Relaxed structures: YSn

Superlattices of YSn and YGe were built with (001) interfaces. Each has n planes of Sn and then n of Ge, and n was varied. Each stands free: its atoms and lattice relaxed, so the two kinds of layer share one in-plane lattice. The two pure crystals are given unstrained, in the same structure.

Y2SnGe (C2/m), 2 + 2 superlattice, relaxed in r2SCAN:
{"group": "C2/m", "cell": {"a": 11.1, "b": 4.372, "c": 8.288, "beta": 90.48}, "sites": [["Ge", "4i", 0.0868, 0.5, 0.3786], ["Sn", "4i", 0.0925, 0.5, 0.872], ["Y", "4i", 0.1317, 0, 0.1405], ["Y", "4i", 0.1411, 0, 0.612]]}

Y2SnGe (C2/m), 2 + 2 superlattice, relaxed in HSE06:
{"group": "C2/m", "cell": {"a": 11.077, "b": 4.381, "c": 8.237, "beta": 90.47}, "sites": [["Ge", "4i", 0.0857, 0.5, 0.379], ["Sn", "4i", 0.092, 0.5, 0.872], ["Y", "4i", 0.1319, 0, 0.1404], ["Y", "4i", 0.1417, 0, 0.6123]]}
